Crystal record: GeSb2Se4 (I-4m2)

This crystal was built from GeSb2Te4 (I-4m2) by replacing Te by Se.

Method
Quantum ESPRESSO relaxed the cell in PBE, with GBRV 1.5 ultrasoft PBE pseudopotentials, cutoffs of 40 Ry for the orbitals and 320 Ry for the density, and Gaussian smearing of 0.02 eV. A copy was also relaxed with the machine-learned potential MACE-MPA-0.

Computing times, on virtual CPUs of a shared server
Method | k-points | One run
PBE (Quantum ESPRESSO) | 6×6×6 | 3.4 min on 2 CPUs
mBJ (VASP) | 6×6×6 | not given
HSE06 (VASP) | 3×3×3 | not given
MACE-MPA-0 | n/a | under 1 s on 1 CPU
One run is the wall time to compute the 7-atom cell from scratch, at fixed geometry with those k-points, plus any analysis of its bands, orbitals and charges, which differs between methods.

A machine-learned potential finds that this structure, once disturbed, distorts and gains at least 42 meV per atom.

Structure
The crystal is tetragonal, I-4m2 (No. 119), with a = 5.741 Å, c = 11.343 Å. Its sites are Ge 2a (0, 0, 0); Sb 2b (0, 0, 1/2), 2d (1/2, 0, 1/4); Se 4f (0, 1/2, 0.0023), 4e (0, 0, 0.2476). Ge has 6 Se at 2.81 to 2.87 Å; Sb has 6 Se at 2.86 to 2.87 Å.

Properties
Method | Formation energy (eV/atom) | Volume per atom (Å³) | Highest TO phonon at Γ (cm⁻¹)
PBE | −0.155 | 26.71 | n/a
MACE-MPA-0 | −0.161 | 26.50 | 142

It has no band gap in PBE.

Stability
At 0 K, local-orbital PBE in the program CP2K finds it unstable, with imaginary vibration at the zone centre (down to 133i cm⁻¹).